Hexagonal Sc4ZrTiO2 from first principles

Sc4ZrTiO2 was derived from Sc2ZrO (P63/mmc) by making a 1 + 1 superlattice of Zr and Ti (0001) planes (on the ordered crystal's own axes).

How was it computed?
Structure relaxed by r2SCAN in the program VASP. Also run on that structure: the hybrid HSE06 (VASP). Relaxed separately: PBEsol (GPAW) and the machine-learned potential SevenNet-l3i5.

Computing times, on virtual CPUs of a shared Intel Xeon server
Method | k-points | One run
r2SCAN (VASP) | 14×14×3 | not given
r2SCAN (GPAW) | 14×14×3 | 26 min on 8 CPUs
PBEsol (GPAW) | 14×14×3 | 3.4 min on 8 CPUs
MS2 (VASP) | 14×14×3 | not given
TM (VASP) | 14×14×3 | not given
HSE06 (VASP) | 14×14×4 | not given
SevenNet-l3i5 | n/a | under 1 s on 1 CPU
PBEsol+DMFT (w2dynamics) | 12×12×2 | not given
One run is the wall time to compute the 8-atom cell from scratch, at fixed geometry with those k-points, plus any analysis of its bands, orbitals and charges, which differs between methods. HSE06 (VASP) takes its exact exchange from every second k-point along each axis. DMFT's k-points and times are for primitive cells, which can have fewer atoms, and one run covers its bands and all the iterations of its loop.

HSE06 tends to make a metal's bands too wide and its moments too large, so a GGA is often nearer to measurement. The density of states is a broadened average over interpolated bands, and can be 20% or more from the value at the Fermi level itself. The k-mesh alone can make changes of about 3% in the density of states, so its trend here is hardly resolved.

What does the calculation predict?
Property | Method and value
Formation energy (eV/atom) | r2SCAN gives −1.582, SevenNet-l3i5 gives −1.251
Volume per atom (Å³) | r2SCAN gives 16.77, PBEsol gives 16.14, SevenNet-l3i5 gives 16.42
Bulk modulus (GPa) | SevenNet-l3i5 gives 170
Density of states within 0.4 eV of E_F (states/eV per atom) | r2SCAN gives 0.86, HSE06 gives 0.61, PBEsol gives 0.91

It has no band gap in r2SCAN. It has none in HSE06 either. Dynamical mean-field theory (PBEsol+DMFT in w2dynamics; U = 4.6 eV and J = 0.57 eV on Ti d; a static U of 8 eV on O p) describes the paramagnet at 600 K. Such results depend on U and J, and some true Mott insulators stay metals. The paramagnet is a Fermi liquid. It has a mass enhancement of 1.1 and no large unscreened d moment.

What is known of its stability?
At 0 K, SevenNet-l3i5 finds it unstable, with imaginary vibration in a supercell of 32 atoms (down to 103i cm⁻¹).

Where are the atoms?
The crystal is hexagonal (P-6m2). Its primitive cell in fractional coordinates:
a, b, c = 3.163, 3.163, 15.476 Å; α, β, γ = 90°, 90°, 120°
O 0 0 0.0059
O 0 0 0.4941
Sc 0.3333 0.6667 0.5776
Sc 0.6667 0.3333 0.4065
Sc 0.6667 0.3333 0.0935
Sc 0.3333 0.6667 0.9224
Ti 0.3333 0.6667 0.25
Zr 0.6667 0.3333 0.75